Relaxed structures: TiO2

In strained TiO2, one O atom in 16 was replaced by N or F. All runs used one cell of 24 atoms, in which the atoms and the lattice normal to the strained plane relaxed.

TiO2 (P42/mnm), under -1.2% of biaxial strain in the (001) plane, relaxed in PBEsol (VASP):
{"group": "P4_2/mnm", "cell": {"a": 4.539, "c": 2.967}, "sites": [["O", "4f", 0.196, 0.196, 0], ["Ti", "2b", 0, 0, 0.5]]}

N substituting for O in TiO2 (P42/mnm), under -1.2% of biaxial strain in the (001) plane, 1 in 16, spin-polarized, relaxed in PBEsol (VASP):
{"group": "Imm2", "cell": {"a": 6.419, "b": 11.917, "c": 6.419}, "sites": [["N", "2a", 0, 0, 0.3013], ["O", "2a", 0, 0, 0.6943], ["O", "2b", 0, 0.5, 0.3035], ["O", "2b", 0, 0.5, 0.6962], ["O", "4d", 0, 0.2517, 0.3034], ["O", "4d", 0, 0.2538, 0.6991], ["O", "8e", 0.1956, 0.1254, 0.9986], ["O", "8e", 0.1976, 0.376, 0], ["Ti", "2a", 0, 0, 0.9964], ["Ti", "2b", 0, 0.5, 0.9995], ["Ti", "4d", 0, 0.1251, 0.5041], ["Ti", "4d", 0, 0.2495, 0.0009], ["Ti", "4d", 0, 0.3751, 0.4996]]}

F substituting for O in TiO2 (P42/mnm), under -1.2% of biaxial strain in the (001) plane, 1 in 16, relaxed in PBEsol (VASP):
{"group": "Imm2", "cell": {"a": 6.419, "b": 11.938, "c": 6.419}, "sites": [["F", "2a", 0, 0, 0.2988], ["O", "2a", 0, 0, 0.6871], ["O", "2b", 0, 0.5, 0.301], ["O", "2b", 0, 0.5, 0.697], ["O", "4d", 0, 0.2502, 0.3051], ["O", "4d", 0, 0.2522, 0.6994], ["O", "8e", 0.1953, 0.124, 0.9999], ["O", "8e", 0.1981, 0.3752, 0.9996], ["Ti", "2a", 0, 0, 0.9753], ["Ti", "2b", 0, 0.5, 0.997], ["Ti", "4d", 0, 0.1363, 0.5126], ["Ti", "4d", 0, 0.2499, 0.0076], ["Ti", "4d", 0, 0.3793, 0.4982]]}
